Relaxed structures: Ba2LaTaO6

Biaxial strain was applied to Ba2LaTaO6 in the (0001) plane. Positive strain is tensile. The atoms and the rest of the lattice relaxed, so that the only stress is the imposed one.

Ba2LaTaO6 (R-3), -2% biaxial strain in the (0001) plane, relaxed in PBEsol (GPAW) (doubtful):
{"group": "R-3", "cell": {"a": 6.014, "c": 15.067}, "sites": [["Ba", "6c", 0, 0, 0.2488], ["La", "3a", 0, 0, 0], ["O", "18f", 0.028, 0.4545, 0.2429], ["Ta", "3b", 0, 0, 0.5]]}

Ba2LaTaO6 (R-3), -1% biaxial strain in the (0001) plane, relaxed in PBEsol (GPAW):
{"group": "R-3", "cell": {"a": 6.076, "c": 14.865}, "sites": [["Ba", "6c", 0, 0, 0.2513], ["La", "3a", 0, 0, 0], ["O", "18f", 0.031, 0.454, 0.2441], ["Ta", "3b", 0, 0, 0.5]]}

Ba2LaTaO6 (R-3), +1% biaxial strain in the (0001) plane, relaxed in PBEsol (GPAW):
{"group": "R-3", "cell": {"a": 6.198, "c": 14.556}, "sites": [["Ba", "6c", 0, 0, 0.2543], ["La", "3a", 0, 0, 0], ["O", "18f", 0.0354, 0.4551, 0.2458], ["Ta", "3b", 0, 0, 0.5]]}

Ba2LaTaO6 (R-3), +2% biaxial strain in the (0001) plane, relaxed in PBEsol (GPAW):
{"group": "R-3", "cell": {"a": 6.26, "c": 14.435}, "sites": [["Ba", "6c", 0, 0, 0.2553], ["La", "3a", 0, 0, 0], ["O", "18f", 0.0372, 0.4565, 0.2465], ["Ta", "3b", 0, 0, 0.5]]}

Ba2LaTaO6 (R-3), +2% biaxial strain in the (0001) plane, other dimensions held, relaxed in PBEsol (GPAW):
{"group": "R-3", "cell": {"a": 6.26, "c": 14.699}, "sites": [["Ba", "6c", 0, 0, 0.2556], ["La", "3a", 0, 0, 0], ["O", "18f", 0.0364, 0.4586, 0.2458], ["Ta", "3b", 0, 0, 0.5]]}
